Crystal record: Cs3VGe2O7 (C2/c)

The starting structure is that of Cs3AlGe2O7 (C2/c), with Al replaced by V.

Method
VASP relaxed the atoms and the lattice in PBE+U, with PBE PAW potentials (O, V_pv, Ge_d, Cs_sv), a 520 eV cutoff, Gaussian smearing of 0.05 eV, U = 3.25 eV on V d and 3×3×4 k-points along the computed cell's own vectors. r2SCAN was run once at that geometry, with no U, from the same starting spins. The spins are collinear and spin–orbit coupling is left out, so no moment has an orbital part. An atom's moment is the part within a sphere round it, so the atoms' moments needn't add up to the cell's. In a test, such moments on V to Ni lay typically 0.2 to 0.4 μB from measured ordered moments. In a test, a search of spin orders like the one below ended with antiparallel spins for three in four known antiferromagnets, and with parallel ones for seven in eight ferromagnets.

Computing times, on virtual CPUs of a shared Intel Xeon server
Method | k-points | Work | Runs | Total CPU time
PBE+U (VASP) | 3×3×4 | 1 cell of 26 atoms, relaxed | 5 | 6.1 h
r2SCAN (VASP) | 3×3×4 | 1 cell of 26 atoms, fixed geometry | 1 | 2.4 h
A total includes any relaxation, mostly from another method's geometry, and further runs for band edges, spin states, other properties or references, whose cells and meshes can differ.

The PBE+U formation energy is against the pure elements, each relaxed by the same method but with no U on V. It includes the fitted corrections of Wang et al. (2021) that the Materials Project uses: −0.687 eV for each O and −1.700 eV for each V. In a test on known compounds, such values lay typically 0.05 eV per atom from measured enthalpies, and over 0.18 in one case of ten. It doesn't show whether the crystal is stable against other compounds.

Structure
The crystal is monoclinic (C2/c). Its 26-atom cell in fractional coordinates:
a, b, c = 10.293, 10.293, 7.892 Å; α, β, γ = 106.59°, 106.59°, 123.14°
O 0.3237 0.3321 0.7268
O 0.3321 0.3237 0.2268
O 0.4828 0.7315 0.4866
O 0.6679 0.6763 0.7732
O 0.0032 0.7211 0.4464
O 0.5172 0.2685 0.5134
O 0.7211 0.0032 0.9464
O 0.7315 0.4828 0.9866
O 0.6443 0.3557 0.25
O 0.6763 0.6679 0.2732
O 0.2789 0.9968 0.0536
O 0.3557 0.6443 0.75
O 0.9968 0.2789 0.5536
O 0.2685 0.5172 0.0134
V 0.5564 0.4436 0.75
V 0.4436 0.5564 0.25
Ge 0.2291 0.4349 0.754
Ge 0.5651 0.7709 0.746
Ge 0.4349 0.2291 0.254
Ge 0.7709 0.5651 0.246
Cs 0.4101 0.015 0.7337
Cs 0.9927 0.0073 0.75
Cs 0.015 0.4101 0.2337
Cs 0.0073 0.9927 0.25
Cs 0.985 0.5899 0.7663
Cs 0.5899 0.985 0.2663

Spin moments in μB, in the same order of atoms:
PBE+U: 0.00 0.00 0.00 0.00 0.00 0.00 0.00 0.00 0.00 0.00 0.00 0.00 0.00 0.00 1.87 −1.87 0.00 0.00 0.00 0.00 0.00 0.00 0.00 0.00 0.00 0.00
r2SCAN: 0.01 −0.01 0.00 0.01 0.00 0.00 0.00 0.00 0.00 −0.01 0.00 0.00 0.00 0.00 1.82 −1.82 0.00 0.00 0.00 0.00 0.00 0.00 0.00 0.00 0.00 0.00

Results
Property | Method and value
Net spin moment of the 26-atom cell | PBE+U gives 0.00 μB, r2SCAN gives 0.00 μB
Formation energy | PBE+U gives −2.192 eV/atom
Volume | PBE+U gives 21.54 Å³ per atom

In PBE+U the state given has antiparallel spins that cancel, and a gap at the computed k-points. Its spins started with sizes of 3 μB on V. The crystal was first relaxed from a start with parallel spins, and one other pattern of signs was then tried at that geometry. That lay 1 meV per atom of V below the first state, so it was relaxed in its turn and is the one given. The first had parallel spins, with a net moment of 4.00 μB for this cell. So small a difference leaves the true order open. The relaxation kept the symmetry of the atoms and their starting spins. Any distortions of under 0.02 Å were then averaged out.